Relaxed structures: InGaPAs

In InGaPAs, every P atom was replaced by N or Sb. Each began in the structure of InGaPAs, and the atoms and the lattice relaxed within its symmetry.

InGaPAs (Pmm2), relaxed in r2SCAN (VASP):
{"group": "Pmm2", "cell": {"a": 4.073, "b": 4.082, "c": 17.448}, "sites": [["As", "1b", 0, 0.5, 0.0765], ["As", "1c", 0.5, 0, 0.2627], ["As", "1c", 0.5, 0, 0.9178], ["Ga", "1d", 0.5, 0.5, 0.3419], ["Ga", "1d", 0.5, 0.5, 0.6637], ["Ga", "1d", 0.5, 0.5, 0.997], ["In", "1a", 0, 0, 0.1696], ["In", "1a", 0, 0, 0.5029], ["In", "1a", 0, 0, 0.8245], ["P", "1b", 0, 0.5, 0.4157], ["P", "1b", 0, 0.5, 0.7374], ["P", "1c", 0.5, 0, 0.5902]]}

InGaNAs (Pmm2), relaxed in r2SCAN (VASP):
{"group": "Pmm2", "cell": {"a": 3.764, "b": 3.822, "c": 15.557}, "sites": [["As", "1b", 0, 0.5, 0.0748], ["As", "1c", 0.5, 0, 0.2962], ["As", "1c", 0.5, 0, 0.8866], ["Ga", "1d", 0.5, 0.5, 0.389], ["Ga", "1d", 0.5, 0.5, 0.6472], ["Ga", "1d", 0.5, 0.5, 0.9792], ["In", "1a", 0, 0, 0.1848], ["In", "1a", 0, 0, 0.5219], ["In", "1a", 0, 0, 0.7738], ["N", "1b", 0, 0.5, 0.4504], ["N", "1b", 0, 0.5, 0.7009], ["N", "1c", 0.5, 0, 0.5953]]}

InGaNAs (Pmm2), relaxed in PBEsol (VASP):
{"group": "Pmm2", "cell": {"a": 3.737, "b": 3.813, "c": 15.609}, "sites": [["As", "1b", 0, 0.5, 0.0752], ["As", "1c", 0.5, 0, 0.2965], ["As", "1c", 0.5, 0, 0.8866], ["Ga", "1d", 0.5, 0.5, 0.3899], ["Ga", "1d", 0.5, 0.5, 0.6469], ["Ga", "1d", 0.5, 0.5, 0.9789], ["In", "1a", 0, 0, 0.1849], ["In", "1a", 0, 0, 0.5217], ["In", "1a", 0, 0, 0.7727], ["N", "1b", 0, 0.5, 0.4505], ["N", "1b", 0, 0.5, 0.7008], ["N", "1c", 0.5, 0, 0.5955]]}

InGaSbAs (Pmm2), relaxed in r2SCAN (VASP):
{"group": "Pmm2", "cell": {"a": 4.315, "b": 4.328, "c": 18.407}, "sites": [["As", "1b", 0, 0.5, 0.0654], ["As", "1b", 0, 0.5, 0.7561], ["As", "1c", 0.5, 0, 0.9231], ["Ga", "1d", 0.5, 0.5, 0.3272], ["Ga", "1d", 0.5, 0.5, 0.6841], ["Ga", "1d", 0.5, 0.5, 0.994], ["In", "1a", 0, 0, 0.1484], ["In", "1a", 0, 0, 0.5058], ["In", "1a", 0, 0, 0.8395], ["Sb", "1b", 0, 0.5, 0.4105], ["Sb", "1c", 0.5, 0, 0.2445], ["Sb", "1c", 0.5, 0, 0.6014]]}

InGaSbAs (Pmm2), relaxed in PBEsol (VASP):
{"group": "Pmm2", "cell": {"a": 4.304, "b": 4.318, "c": 18.324}, "sites": [["As", "1b", 0, 0.5, 0.0654], ["As", "1b", 0, 0.5, 0.756], ["As", "1c", 0.5, 0, 0.9231], ["Ga", "1d", 0.5, 0.5, 0.3272], ["Ga", "1d", 0.5, 0.5, 0.684], ["Ga", "1d", 0.5, 0.5, 0.9939], ["In", "1a", 0, 0, 0.1485], ["In", "1a", 0, 0, 0.5058], ["In", "1a", 0, 0, 0.8395], ["Sb", "1b", 0, 0.5, 0.4106], ["Sb", "1c", 0.5, 0, 0.2445], ["Sb", "1c", 0.5, 0, 0.6013]]}
